Relaxed structures: NbNO

Hydrostatic pressure was applied to NbNO. The atoms and the lattice relaxed at each pressure.

NbNO (I41md), at 4 GPa, relaxed in PBE (VASP):
{"group": "I4_1md", "cell": {"a": 3.919, "c": 10.214}, "sites": [["N", "4a", 0, 0, 0.0462], ["Nb", "4a", 0, 0, 0.234], ["O", "4a", 0, 0, 0.4697]]}

NbNO (I41md), at 8 GPa, relaxed in PBE (VASP):
{"group": "I4_1md", "cell": {"a": 3.909, "c": 10.048}, "sites": [["N", "4a", 0, 0, 0.0445], ["Nb", "4a", 0, 0, 0.2349], ["O", "4a", 0, 0, 0.4706]]}

NbNO (I41md), at 16 GPa, relaxed in PBE (VASP):
{"group": "I4_1md", "cell": {"a": 3.894, "c": 9.723}, "sites": [["N", "4a", 0, 0, 0.0405], ["Nb", "4a", 0, 0, 0.2364], ["O", "4a", 0, 0, 0.4732]]}
